Relaxed structures from a DFT study of interstitial Ni in GeSe (Pnma)

They can include metastable forms and reference structures, such as a clean host or a free molecule. Learned potentials proposed many of the starting structures, and made any amorphous part.

A periodic cell (Ge48NiSe48), relaxed in r2SCAN+rVV10:
97
Lattice="-10.9665 0 9.0978 10.9665 0 9.0978 0 11.3908 9.0978" pbc="T T T"
Se -1.636 0.939 2.343
Ge -1.358 2.832 4.052
Se 3.825 0.95 4.488
Ge 1.308 0.954 5.102
Ge 1.348 4.745 5.068
Ge -3.997 0.933 6.448
Se 1.623 2.866 6.771
Se -1.631 4.772 6.837
Se 1.612 6.638 6.78
Se -1.504 0.921 6.944
Ge 4.112 2.86 7.335
Ge -1.369 6.679 8.525
Ge -1.44 3.11 8.789
Se -7.143 0.949 9.036
Se 3.834 0.949 9.032
Se 7.095 2.827 9.149
Se -3.974 2.896 9.118
Se 3.845 4.736 9.059
Se -3.874 6.675 9.13
Ni -0.807 0.955 9.191
Ge -9.646 0.955 9.626
Ge 1.348 4.731 9.64
Ge 1.326 8.537 9.625
Ge 1.395 0.954 9.736
Ge -4.319 0.936 10.759
Ge -4.208 4.786 10.829
Ge -4.139 8.554 10.846
Ge 6.835 0.936 10.86
Ge 6.831 4.709 10.857
Se -1.773 0.937 11.31
Se -9.366 2.857 11.317
Se 1.599 6.638 11.332
Se 1.599 10.443 11.319
Se 1.662 2.858 11.379
Se -1.67 4.76 11.395
Se -1.644 8.544 11.435
Ge -6.868 2.845 11.89
Ge 4.104 6.645 11.891
Ge -6.862 6.653 11.89
Ge 4.097 10.452 11.884
Ge 4.164 2.853 11.957
Ge -1.359 2.853 13.04
Ge -1.399 6.657 13.139
Ge -1.361 10.43 13.147
Se -3.858 2.822 13.642
Se -7.12 4.75 13.585
Se 3.858 4.762 13.627
Se -7.109 8.527 13.628
Se 3.849 8.548 13.584
Se 3.87 0.95 13.655
Se -3.899 6.631 13.669
Se 7.071 6.635 13.673
Se 7.12 2.799 13.765
Se -3.849 10.462 13.761
Ge 1.359 0.951 14.172
Ge 1.349 4.754 14.175
Ge 1.351 8.549 14.163
Ge -4.154 4.715 15.35
Ge -4.142 0.937 15.354
Ge 6.831 4.738 15.398
Ge -4.141 8.521 15.394
Ge 6.814 8.549 15.351
Se -1.645 0.938 15.949
Se 1.607 2.857 15.875
Se -1.651 4.702 15.933
Se 1.612 6.656 15.876
Se -1.636 8.485 15.929
Se 9.319 8.565 15.93
Se 1.628 10.429 15.865
Ge 4.11 2.862 16.443
Ge -6.857 10.432 16.442
Ge 4.116 10.439 16.425
Ge -6.856 6.641 16.463
Ge 4.112 6.658 16.451
Ge -1.375 6.588 17.626
Ge -1.376 2.822 17.652
Ge 9.591 10.444 17.652
Ge -1.441 10.182 17.855
Se 3.828 4.762 18.149
Se 3.851 8.558 18.148
Se -3.878 6.591 18.239
Se -7.141 8.536 18.158
Se -3.974 10.37 18.222
Se 7.094 10.443 18.242
Ge 1.328 4.758 18.717
Ge 1.355 8.564 18.732
Ge -4.195 8.478 19.941
Se 1.602 6.654 20.424
Se -1.639 4.716 20.534
Se -1.664 8.504 20.499
Se 1.664 10.437 20.471
Ge 4.165 10.44 21.058
Ge -1.355 10.413 22.141
Ge -1.394 6.606 22.239
Se -3.854 10.444 22.738
Ge 1.349 8.541 23.277
Se 1.605 10.438 24.977

A periodic cell (Ge48NiSe48, charge +1, atomic moments summing to 0.8 μB), relaxed in r2SCAN+rVV10:
97
Lattice="-10.9665 0 9.0978 10.9665 0 9.0978 0 11.3908 9.0978" pbc="T T T"
Se -1.638 0.941 2.313
Ge -1.338 2.832 4.006
Se 3.838 0.943 4.469
Ge 1.337 0.945 5.06
Ge 1.354 4.734 5.056
Ge -4.098 0.937 6.366
Se 1.617 2.846 6.747
Se 1.604 6.623 6.773
Se -1.561 0.924 6.917
Se -1.639 4.753 6.915
Ge 4.105 2.859 7.309
Ge -1.387 6.707 8.584
Ge -1.59 3.028 8.698
Se -7.165 0.943 9.015
Se 3.849 0.946 9.016
Se 3.843 4.728 9.042
Se 7.096 2.82 9.111
Se -4.041 2.881 9.116
Se -3.898 6.681 9.125
Ni -0.762 0.957 9.215
Ge -9.663 0.944 9.617
Ge 1.36 4.712 9.624
Ge 1.323 8.526 9.611
Ge 1.454 0.949 9.744
Ge -4.322 0.917 10.776
Ge 6.828 0.941 10.824
Ge 6.815 4.693 10.824
Ge -4.222 4.805 10.833
Ge -4.158 8.578 10.827
Se -1.77 0.921 11.317
Se -9.373 2.847 11.309
Se -1.673 4.735 11.314
Se 1.604 6.619 11.312
Se 1.594 10.431 11.31
Se 1.687 2.849 11.375
Se -1.647 8.555 11.386
Ge -6.88 2.841 11.869
Ge -6.866 6.647 11.882
Ge 4.107 6.632 11.884
Ge 4.09 10.439 11.866
Ge 4.189 2.846 11.963
Ge -1.35 2.858 13.013
Ge -1.349 6.647 13.044
Ge -1.337 10.438 13.101
Se -3.844 2.832 13.612
Se -7.12 4.741 13.57
Se 3.866 4.757 13.624
Se -3.849 6.635 13.636
Se -7.106 8.517 13.621
Se 3.854 8.537 13.57
Se 3.876 0.941 13.658
Se 7.128 2.815 13.736
Se 7.121 6.619 13.668
Se -3.84 10.455 13.724
Ge 1.36 8.541 14.147
Ge 1.358 0.944 14.155
Ge 1.353 4.752 14.162
Ge -4.139 0.936 15.321
Ge -4.146 4.725 15.322
Ge -4.166 8.518 15.349
Ge 6.82 8.536 15.341
Ge 6.802 4.74 15.38
Se 1.62 10.429 15.84
Se -1.648 0.935 15.912
Se 1.584 2.849 15.861
Se -1.648 4.718 15.919
Se 1.609 6.652 15.863
Se 9.319 8.543 15.932
Se -1.64 8.493 15.971
Ge 4.073 2.853 16.42
Ge -6.866 6.632 16.44
Ge 4.105 6.646 16.439
Ge -6.89 10.42 16.427
Ge 4.104 10.423 16.409
Ge -1.369 2.817 17.619
Ge 9.595 10.447 17.627
Ge -1.377 6.559 17.663
Ge -1.575 10.278 17.701
Se 3.815 4.751 18.136
Se -7.149 8.521 18.142
Se 3.842 8.548 18.137
Se -3.886 6.585 18.216
Se -4.023 10.361 18.207
Se 7.092 10.452 18.211
Ge 1.322 4.751 18.707
Ge 1.356 8.568 18.719
Ge -4.197 8.447 19.935
Se 1.601 6.657 20.407
Se -1.663 8.511 20.441
Se -1.645 4.709 20.49
Se 1.68 10.432 20.47
Ge 4.179 10.431 21.057
Ge -1.346 10.388 22.13
Ge -1.345 6.614 22.16
Se -3.843 10.423 22.719
Ge 1.349 8.522 23.27
Se 1.586 10.429 24.962

A periodic cell (Ge24NiSe24, charge +2, atomic moments summing to 1.7 μB), relaxed in r2SCAN+rVV10:
49
Lattice="0 -3.7969 -9.0978 0 -11.3908 0 -10.9665 0 -4.5489" pbc="T T T"
Ge -9.306 -14.195 -12.944
Se -9.22 -12.27 -11.451
Se -9.289 -8.492 -11.543
Se -9.268 -4.709 -11.424
Ge -6.815 -8.393 -10.866
Ge -6.751 -12.307 -10.779
Ge -6.825 -4.677 -10.659
Ge -1.27 -8.553 -9.585
Se -7.061 -10.347 -9.218
Se -7.286 -6.611 -9.089
Se -7.258 -2.752 -9.054
Se -3.763 -12.434 -8.999
Se -3.736 -8.591 -9.042
Se -3.728 -4.784 -9.04
Ge -9.523 -10.375 -8.741
Ge -9.82 -6.611 -8.475
Ge -9.794 -2.827 -8.512
Ge -4.053 -10.49 -7.358
Ge -4.042 -6.711 -7.355
Ge -4.056 -2.942 -7.302
Se -9.279 -12.152 -6.93
Se -9.276 -8.626 -6.881
Se -9.359 -4.704 -6.838
Se -1.602 -10.498 -6.745
Se -1.591 -6.674 -6.735
Se -1.596 -2.885 -6.712
Ge -6.829 -4.641 -6.354
Ge -6.754 -12.272 -6.313
Ge -6.708 -8.411 -6.308
Ni -10.658 -10.43 -5.712
Ge -1.313 -8.603 -5.054
Ge -1.277 -4.778 -5.058
Ge -1.365 -12.363 -5.025
Se -7.166 -2.758 -4.658
Se -3.868 -12.452 -4.575
Se -6.955 -10.37 -4.598
Se -3.837 -8.557 -4.589
Se -7.099 -6.559 -4.636
Se -3.746 -4.812 -4.456
Ge -9.566 -6.605 -4.128
Ge -9.642 -2.793 -4.091
Ge -4.519 -10.508 -3.051
Ge -4.138 -6.729 -2.834
Ge -4.144 -2.912 -2.813
Se -1.828 -10.473 -2.387
Se -1.624 -6.695 -2.181
Se -1.618 -2.857 -2.202
Ge -1.364 -0.909 -0.664
Ge -1.398 -8.637 -0.632

A periodic cell (Ge48NiSe48, charge +2, atomic moments summing to 1.7 μB), relaxed in r2SCAN+rVV10:
97
Lattice="-10.9665 0 9.0978 10.9665 0 9.0978 0 11.3908 9.0978" pbc="T T T"
Se -1.621 0.945 2.326
Ge -1.36 2.853 4.029
Se 3.839 0.96 4.557
Ge 1.325 0.958 5.107
Ge 1.333 4.766 5.094
Ge -4.104 0.945 6.3
Se 1.591 2.868 6.803
Se -1.647 4.754 6.846
Se 1.592 6.674 6.796
Se -1.612 0.945 6.854
Ge 4.097 2.898 7.353
Ge -1.354 6.644 8.542
Ge -1.4 2.84 8.555
Se 3.908 0.962 9.025
Se -3.944 2.895 9.034
Se -7.089 0.957 9.079
Se 3.771 4.742 9.113
Se 7.086 2.851 9.17
Se -3.859 6.645 9.157
Ge 1.429 0.959 9.484
Ge -9.642 0.96 9.71
Ge 1.253 4.785 9.676
Ge 1.302 8.56 9.682
Ge -4.602 0.939 10.556
Ge -4.171 4.731 10.822
Ge 6.848 0.942 10.87
Ge 6.843 4.748 10.873
Ge -4.13 8.522 10.875
Se -1.846 0.948 11.199
Se 1.603 2.744 11.337
Se -9.374 2.855 11.388
Se -1.633 4.707 11.423
Se 1.583 6.653 11.381
Se -1.63 8.515 11.442
Se 1.591 10.455 11.389
Ge -6.86 6.661 11.905
Ge 4.107 6.656 11.903
Ge -6.88 2.858 11.953
Ge 4.142 2.851 11.95
Ge 4.087 10.454 11.951
Ni 0.216 0.948 12.512
Ge -1.47 2.769 12.989
Ge -1.368 10.43 13.135
Ge -1.385 6.627 13.16
Se -7.12 4.768 13.626
Se 3.841 4.755 13.618
Se 3.85 8.544 13.625
Se -7.126 8.559 13.621
Se 3.954 0.959 13.687
Se -3.858 2.797 13.723
Se 7.098 2.846 13.691
Se -3.888 6.608 13.678
Se 7.084 6.663 13.676
Se -3.875 10.434 13.689
Ge 1.343 4.748 14.188
Ge 1.336 8.547 14.197
Ge 1.578 0.955 14.382
Ge -4.128 4.73 15.407
Ge 6.816 4.755 15.38
Ge -4.151 8.52 15.378
Ge 6.846 8.533 15.405
Ge -4.107 0.935 15.476
Se 1.634 2.855 15.943
Se 1.591 6.637 15.896
Se -1.647 8.527 15.937
Se 1.597 10.441 15.904
Se -1.622 0.943 16.031
Se -1.63 4.713 15.963
Se 9.342 8.566 15.967
Ge 4.104 10.422 16.45
Ge 4.184 2.907 16.505
Ge -6.871 6.643 16.516
Ge 4.096 6.675 16.512
Ge -6.779 10.403 16.504
Ge -1.358 6.638 17.635
Ge -1.388 2.845 17.715
Ge -1.404 10.44 17.651
Ge 9.578 10.434 17.72
Se -3.946 10.381 18.13
Se 3.83 4.771 18.212
Se -3.864 6.63 18.249
Se -7.145 8.544 18.213
Se 3.779 8.574 18.213
Se 7.085 10.423 18.269
Ge 1.309 4.75 18.776
Ge 1.262 8.527 18.761
Ge -4.168 8.54 19.916
Se 1.609 10.562 20.43
Se -1.623 4.763 20.529
Se 1.585 6.659 20.47
Se -1.63 8.571 20.509
Ge 4.149 10.463 21.05
Ge -1.475 10.511 22.075
Ge -1.381 6.649 22.249
Se -3.857 10.471 22.822
Ge 1.344 8.56 23.285
Se 1.639 10.447 25.044

A periodic cell (Ge24NiSe24, charge +2, atomic moments summing to 1.6 μB), relaxed in r2SCAN+rVV10:
49
Lattice="0 -3.7969 -9.0978 0 -11.3908 0 -10.9665 0 -4.5489" pbc="T T T"
Ge -9.652 -10.426 -13.098
Se -9.282 -12.325 -11.435
Se -9.319 -8.513 -11.438
Se -9.286 -4.721 -11.44
Ge -6.855 -8.463 -10.863
Ge -6.83 -12.292 -10.837
Ge -6.81 -4.694 -10.847
Se -7.193 -10.381 -9.171
Se -7.125 -6.593 -9.163
Se -7.12 -2.805 -9.162
Se -3.694 -12.384 -9.031
Se -3.665 -8.607 -9.031
Se -3.677 -4.791 -9.041
Ge -9.585 -6.626 -8.631
Ge -9.59 -2.827 -8.633
Ge -9.512 -10.42 -8.373
Ge -4.091 -6.703 -7.391
Ge -4.109 -2.905 -7.38
Ge -4.013 -10.49 -7.346
Se -9.299 -4.724 -6.955
Se -9.25 -12.35 -6.867
Se -9.241 -8.485 -6.876
Se -1.557 -10.499 -6.664
Se -1.62 -2.914 -6.689
Se -1.612 -6.641 -6.645
Ge -6.819 -4.695 -6.298
Ge -6.754 -12.296 -6.25
Ge -6.751 -8.475 -6.246
Ge -1.524 -12.57 -4.968
Ge -1.374 -4.747 -4.931
Ge -1.514 -8.265 -4.819
Se -7.13 -10.395 -4.584
Se -7.179 -6.58 -4.604
Se -7.167 -2.822 -4.608
Se -3.962 -12.435 -4.528
Se -3.963 -8.546 -4.515
Se -3.885 -4.792 -4.506
Ni -0.767 -10.42 -4.42
Ge -9.612 -10.42 -4.015
Ge -9.64 -2.823 -4.02
Ge -4.338 -10.508 -2.882
Ge -4.314 -6.66 -2.808
Ge -4.267 -2.937 -2.807
Se -1.765 -10.47 -2.275
Se -1.737 -6.689 -2.312
Se -1.712 -2.856 -2.299
Ge -1.199 -4.757 -0.658
Ge -1.236 -8.529 -0.623
Ge -1.222 -1.003 -0.628

A periodic cell (Ge48NiSe48, charge +2, atomic moments summing to 1.6 μB), relaxed in r2SCAN+rVV10:
97
Lattice="-10.9665 0 9.0978 10.9665 0 9.0978 0 11.3908 9.0978" pbc="T T T"
Se -1.606 0.94 2.322
Ge -1.343 2.834 4.02
Se 3.849 0.948 4.496
Ge 1.35 0.947 5.066
Ge 1.347 4.74 5.069
Ge -4.143 0.941 6.337
Se 1.609 2.848 6.77
Se 1.605 6.635 6.783
Se -1.601 0.905 6.908
Se -1.628 4.787 6.909
Ge 4.092 2.871 7.316
Ge -1.379 6.741 8.589
Ge -1.553 3.124 8.714
Se -7.13 0.947 9.04
Se 3.793 0.949 9.021
Se 3.854 4.741 9.044
Se 7.083 2.811 9.127
Se -3.996 2.887 9.114
Se -3.897 6.688 9.126
Ni -0.74 0.973 9.15
Ge -9.638 0.948 9.637
Ge 1.373 4.739 9.613
Ge 1.334 8.541 9.623
Ge 1.469 0.951 9.85
Ge -4.261 0.914 10.774
Ge 6.824 4.69 10.835
Ge -4.225 4.813 10.836
Ge -4.16 8.579 10.833
Ge 6.857 0.942 10.857
Se -1.711 0.926 11.323
Se -9.365 2.853 11.333
Se -1.665 4.738 11.302
Se 1.597 6.625 11.322
Se 1.601 10.435 11.335
Se 1.67 2.868 11.39
Se -1.638 8.57 11.39
Ge -6.869 2.848 11.894
Ge -6.86 6.648 11.89
Ge 4.11 6.641 11.89
Ge 4.098 10.443 11.888
Ge 4.206 2.854 11.966
Ge -1.337 2.88 13.026
Ge -1.339 6.658 13.038
Ge -1.334 10.441 13.117
Se -3.839 2.823 13.603
Se -7.117 4.747 13.593
Se 3.87 4.761 13.628
Se -3.846 6.623 13.634
Se -7.097 8.526 13.623
Se 3.857 8.541 13.587
Se 3.883 0.949 13.653
Se 7.113 2.825 13.731
Se 7.121 6.619 13.67
Se -3.851 10.453 13.715
Ge 1.361 0.946 14.172
Ge 1.354 4.749 14.186
Ge 1.358 8.535 14.168
Ge -4.113 0.937 15.328
Ge -4.136 4.712 15.321
Ge -4.175 8.51 15.344
Ge 6.83 8.543 15.333
Ge 6.793 4.749 15.385
Se -1.62 0.937 15.917
Se 1.592 2.846 15.879
Se -1.636 4.703 15.926
Se 1.611 6.648 15.882
Se -1.628 8.453 15.943
Se 9.331 8.566 15.936
Se 1.611 10.432 15.867
Ge 4.084 2.848 16.435
Ge 4.117 6.643 16.443
Ge -6.857 6.651 16.441
Ge -6.877 10.435 16.44
Ge 4.098 10.42 16.413
Ge -1.376 2.81 17.639
Ge 9.594 10.458 17.644
Ge -1.373 6.538 17.67
Ge -1.54 10.22 17.654
Se 3.842 4.748 18.146
Se -7.132 8.538 18.15
Se 3.851 8.551 18.143
Se -3.885 6.578 18.221
Se -3.975 10.355 18.199
Se 7.086 10.462 18.228
Ge 1.338 4.746 18.716
Ge 1.361 8.545 18.706
Ge -4.183 8.446 19.939
Se 1.598 6.657 20.417
Se -1.647 8.504 20.442
Se -1.628 4.706 20.493
Se 1.668 10.416 20.478
Ge 4.202 10.441 21.061
Ge -1.331 10.369 22.144
Ge -1.332 6.613 22.162
Se -3.836 10.436 22.711
Ge 1.355 8.534 23.284
Se 1.598 10.437 24.978

A periodic cell (Ge24NiSe24, charge +2, atomic moments summing to 1.7 μB), relaxed in r2SCAN+rVV10:
49
Lattice="0 -3.7969 -9.0978 0 -11.3908 0 -10.9665 0 -4.5489" pbc="T T T"
Ge -9.641 -10.408 -13.059
Se -9.141 -12.297 -11.444
Se -9.289 -8.487 -11.419
Se -9.233 -4.702 -11.441
Ge -6.716 -4.652 -10.933
Ge -6.714 -12.276 -10.716
Ge -6.933 -8.494 -10.73
Se -7.05 -6.568 -9.21
Se -7.054 -2.801 -9.166
Se -7.131 -10.37 -9.105
Se -3.709 -4.792 -9.058
Se -3.609 -12.354 -9.038
Se -3.8 -8.576 -9.026
Ge -9.666 -10.406 -8.571
Ge -9.579 -6.601 -8.641
Ge -9.587 -2.78 -8.635
Ge -4.126 -6.672 -7.368
Ge -4.126 -2.919 -7.408
Ge -4.052 -10.479 -7.349
Se -9.29 -4.698 -6.963
Se -9.263 -12.309 -6.923
Se -9.249 -8.466 -6.927
Se -1.603 -10.442 -6.705
Se -1.678 -6.658 -6.694
Se -1.658 -2.902 -6.696
Ge -6.811 -4.561 -6.404
Ge -6.771 -12.267 -6.305
Ge -6.746 -8.535 -6.313
Ge -1.31 -12.363 -5.056
Ge -1.454 -8.51 -4.964
Ge -1.394 -4.814 -4.973
Se -7.146 -6.521 -4.722
Se -7.168 -10.389 -4.633
Se -3.986 -4.581 -4.554
Se -7.177 -2.777 -4.637
Se -3.943 -8.672 -4.526
Se -3.793 -12.341 -4.447
Ge -9.615 -10.413 -4.012
Ge -9.629 -2.773 -4.042
Ge -5.228 -6.098 -3.099
Ge -3.922 -10.486 -2.782
Ge -4.139 -2.774 -2.744
Se -2.028 -6.786 -2.279
Se -1.471 -10.504 -2.243
Ni -4.333 -8.025 -2.2
Se -1.655 -2.903 -2.231
Ge -1.107 -8.501 -0.675
Ge -1.401 -4.893 -0.645
Ge -1.231 -1.02 -0.534

A periodic cell (Ge24NiSe24), relaxed in r2SCAN+rVV10:
49
Lattice="0 -3.7969 -9.0978 0 -11.3908 0 -10.9665 0 -4.5489" pbc="T T T"
Ge -9.741 -14.237 -13.109
Ge -9.759 -10.437 -13.132
Se -9.365 -8.51 -11.465
Se -9.375 -4.763 -11.453
Se -9.434 -12.321 -11.43
Ge -6.974 -12.278 -10.882
Ge -6.86 -8.493 -10.891
Ge -6.884 -4.707 -10.929
Ge -1.267 -12.34 -9.621
Ge -1.318 -4.757 -9.616
Se -7.166 -2.792 -9.253
Se -7.161 -10.41 -9.219
Se -7.144 -6.618 -9.204
Se -3.776 -12.372 -9.062
Se -3.764 -8.586 -9.081
Se -3.808 -4.788 -9.035
Ge -9.622 -2.851 -8.566
Ge -9.619 -10.417 -8.531
Ge -9.584 -6.652 -8.534
Ge -4.157 -10.468 -7.409
Ge -4.133 -6.728 -7.389
Ge -4.187 -2.883 -7.396
Se -9.252 -12.335 -6.901
Se -9.17 -8.541 -6.877
Se -9.167 -4.728 -6.896
Se -1.687 -10.47 -6.769
Se -1.661 -6.652 -6.751
Se -1.734 -2.881 -6.695
Ge -6.765 -12.285 -6.256
Ge -6.637 -8.463 -6.248
Ge -6.677 -4.674 -6.235
Ge -1.146 -8.564 -5.184
Ge -1.387 -12.352 -5.035
Ge -1.397 -4.771 -5.013
Se -7.237 -6.555 -4.569
Se -7.137 -2.794 -4.583
Se -3.853 -12.363 -4.491
Se -7.223 -10.452 -4.538
Se -3.865 -4.829 -4.47
Se -3.713 -8.6 -4.411
Ge -9.652 -2.845 -4.081
Ni -6.06 -8.47 -3.865
Ge -4.171 -10.472 -2.763
Ge -4.17 -2.898 -2.82
Ge -4.158 -6.744 -2.749
Se -1.618 -10.462 -2.173
Se -1.567 -6.659 -2.19
Se -1.668 -2.856 -2.231
Ge -1.275 -4.745 -0.556

A periodic cell (Ge24NiSe24, charge +1, atomic moments summing to 0.8 μB), relaxed in r2SCAN+rVV10:
49
Lattice="0 -3.7969 -9.0978 0 -11.3908 0 -10.9665 0 -4.5489" pbc="T T T"
Se -9.34 -4.731 -11.561
Se -9.301 -12.34 -11.476
Se -9.28 -8.521 -11.494
Ge -6.862 -4.664 -10.899
Ge -6.841 -12.282 -10.751
Ge -6.796 -8.526 -10.819
Se -7.149 -6.591 -9.23
Se -7.279 -2.825 -9.166
Se -3.756 -12.415 -9.103
Se -7.27 -10.383 -9.115
Se -3.783 -8.659 -9.07
Se -3.772 -4.837 -9.084
Ge -9.619 -6.61 -8.68
Ge -9.796 -10.444 -8.541
Ge -9.782 -2.849 -8.544
Ge -4.124 -10.572 -7.399
Ge -4.12 -6.742 -7.416
Ge -4.116 -2.934 -7.42
Se -9.348 -12.335 -6.885
Se -9.293 -8.428 -6.932
Se -9.291 -4.805 -6.905
Se -1.67 -6.731 -6.756
Se -1.669 -2.917 -6.756
Se -1.667 -10.508 -6.745
Ge -6.828 -12.278 -6.361
Ge -6.752 -8.506 -6.306
Ge -6.745 -4.661 -6.33
Ni -10.688 -6.704 -5.763
Ge -1.328 -12.408 -5.095
Ge -1.399 -8.602 -5.054
Ge -1.365 -4.838 -5.066
Se -7.166 -10.396 -4.659
Se -7.142 -2.802 -4.657
Se -3.885 -8.685 -4.554
Se -6.995 -6.601 -4.613
Se -3.857 -4.787 -4.563
Se -3.791 -12.437 -4.48
Ge -9.658 -10.419 -4.125
Ge -9.623 -2.846 -4.148
Ge -9.369 -6.637 -3.924
Ge -4.405 -6.747 -2.984
Ge -4.113 -10.552 -2.8
Ge -4.135 -2.945 -2.818
Se -1.803 -6.712 -2.384
Se -1.605 -10.495 -2.228
Se -1.631 -2.928 -2.217
Ge -1.25 -8.575 -0.55
Ge -1.348 -4.872 -0.625
Ge -1.294 -1.001 -0.541

A periodic cell (Ge24NiSe24, charge +3, atomic moments summing to 0.8 μB), relaxed in r2SCAN+rVV10:
49
Lattice="0 -3.7969 -9.0978 0 -11.3908 0 -10.9665 0 -4.5489" pbc="T T T"
Ge -9.719 -10.397 -13.077
Ge -9.812 -6.701 -13.093
Se -9.36 -4.643 -11.538
Se -9.318 -12.29 -11.422
Se -9.414 -8.513 -11.369
Ge -6.844 -12.209 -10.842
Ge -6.925 -8.439 -10.848
Ge -6.857 -4.669 -10.804
Ge -1.332 -8.564 -9.585
Se -7.368 -6.544 -9.157
Se -7.191 -10.352 -9.148
Se -7.164 -2.774 -9.147
Se -3.762 -12.466 -9.02
Se -3.804 -8.604 -9.025
Se -3.76 -4.845 -9.043
Ge -9.681 -10.389 -8.697
Ge -9.762 -6.581 -8.44
Ge -9.491 -2.812 -8.433
Ge -4.197 -10.537 -7.392
Ge -4.085 -6.7 -7.328
Ge -4.103 -2.998 -7.332
Se -9.378 -12.278 -6.937
Se -9.424 -8.493 -6.929
Se -9.333 -4.697 -6.833
Se -1.518 -2.711 -6.775
Se -1.716 -10.478 -6.691
Se -1.6 -6.803 -6.734
Ge -6.855 -12.29 -6.267
Ge -6.874 -8.416 -6.307
Ge -6.827 -4.649 -6.173
Ge -0.226 -4.173 -5.324
Ge -1.355 -12.28 -4.984
Ge -1.572 -8.633 -5.007
Se -7.234 -10.351 -4.658
Se -7.205 -6.572 -4.554
Se -3.813 -12.507 -4.473
Se -4 -8.702 -4.48
Ni -1.178 -6.104 -4.468
Se -3.35 -5.037 -4.548
Se -7.294 -2.751 -4.537
Ge -9.705 -10.281 -4.104
Ge -4.329 -6.733 -2.904
Ge -3.975 -3.12 -2.894
Ge -4.209 -10.621 -2.782
Se -1.707 -10.512 -2.236
Se -1.764 -6.644 -2.208
Se -1.579 -2.915 -2.195
Ge -1.274 -8.625 -0.611
Ge -1.283 -0.987 -0.538

A periodic cell (Ge24NiSe24, charge +3, net moment 1 μB), relaxed in HSE06:
49
Lattice="0 -3.7969 -9.0978 0 -11.3908 0 -10.9665 0 -4.5489" pbc="T T T"
Se -9.399 -8.514 -11.582
Se -9.319 -4.718 -11.526
Se -9.467 -12.324 -11.439
Ge -6.904 -8.475 -10.898
Ge -6.866 -4.651 -10.925
Ge -7.161 -12.296 -10.681
Ge -1.406 -8.559 -9.586
Ge -1.42 -12.398 -9.511
Ge -1.438 -4.786 -9.54
Se -7.177 -6.575 -9.263
Se -7.235 -10.376 -9.181
Se -7.21 -2.802 -9.154
Se -3.855 -8.604 -9.054
Se -3.864 -12.397 -8.998
Se -3.895 -4.809 -9.045
Ge -9.604 -6.577 -8.571
Ge -9.685 -10.471 -8.474
Ge -9.674 -2.815 -8.396
Ge -4.166 -6.732 -7.36
Ge -4.252 -2.922 -7.386
Ge -4.155 -10.473 -7.349
Se -1.65 -10.516 -6.853
Se -9.323 -8.494 -6.918
Se -1.621 -6.603 -6.879
Se -9.161 -12.283 -6.774
Se -9.169 -4.746 -6.836
Se -1.802 -2.885 -6.706
Ge -6.86 -8.459 -6.404
Ge -6.617 -12.31 -6.162
Ge -6.654 -4.703 -6.163
Ge -0.686 -8.537 -5.506
Ge -1.372 -12.345 -5.084
Ge -1.317 -4.784 -5.103
Se -3.636 -8.581 -4.698
Se -7.152 -10.268 -4.619
Se -7.189 -6.711 -4.569
Se -7.115 -2.817 -4.515
Se -3.865 -12.366 -4.445
Se -3.819 -4.824 -4.449
Ge -9.65 -2.747 -4.191
Ge -9.658 -10.422 -4.065
Ge -9.715 -6.691 -4.11
Ni -5.7 -8.548 -3.413
Ge -4.033 -10.397 -2.959
Ge -3.984 -6.785 -2.969
Ge -4.145 -2.914 -2.722
Se -1.683 -2.87 -2.156
Se -1.72 -10.467 -2.149
Se -1.702 -6.725 -2.121

A periodic cell (Ge24NiSe24, charge +2, net moment 2 μB), relaxed in HSE06:
49
Lattice="0 -3.7969 -9.0978 0 -11.3908 0 -10.9665 0 -4.5489" pbc="T T T"
Se -9.409 -8.512 -11.554
Se -9.325 -4.716 -11.512
Se -9.493 -12.335 -11.411
Ge -6.914 -8.486 -10.885
Ge -6.868 -4.673 -10.892
Ge -7.168 -12.304 -10.672
Ge -1.408 -12.375 -9.552
Ge -1.391 -8.551 -9.596
Ge -1.422 -4.772 -9.567
Se -7.255 -10.38 -9.163
Se -7.198 -6.596 -9.236
Se -7.237 -2.812 -9.131
Se -3.854 -12.39 -9.001
Se -3.841 -8.597 -9.045
Se -3.879 -4.792 -9.048
Ge -9.631 -6.58 -8.565
Ge -9.695 -10.458 -8.485
Ge -9.686 -2.831 -8.402
Ge -4.206 -2.914 -7.373
Ge -4.114 -10.471 -7.339
Ge -4.121 -6.721 -7.35
Se -1.612 -10.531 -6.858
Se -9.343 -8.495 -6.914
Se -1.589 -6.597 -6.891
Se -9.201 -12.289 -6.788
Se -9.195 -4.758 -6.821
Se -1.75 -2.873 -6.725
Ge -6.875 -8.467 -6.405
Ge -6.669 -12.312 -6.194
Ge -6.684 -4.703 -6.184
Ge -0.788 -8.545 -5.461
Ge -1.364 -12.355 -5.076
Ge -1.33 -4.774 -5.104
Se -3.595 -8.573 -4.689
Se -7.163 -10.291 -4.628
Se -7.183 -6.709 -4.57
Se -3.851 -12.365 -4.475
Se -3.81 -4.819 -4.473
Se -7.115 -2.818 -4.529
Ge -9.646 -2.764 -4.165
Ge -9.673 -10.42 -4.054
Ge -9.711 -6.691 -4.08
Ni -5.719 -8.563 -3.427
Ge -4.022 -10.404 -2.954
Ge -3.98 -6.764 -2.927
Ge -4.145 -2.909 -2.767
Se -1.691 -10.459 -2.186
Se -1.646 -6.691 -2.164
Se -1.682 -2.869 -2.175
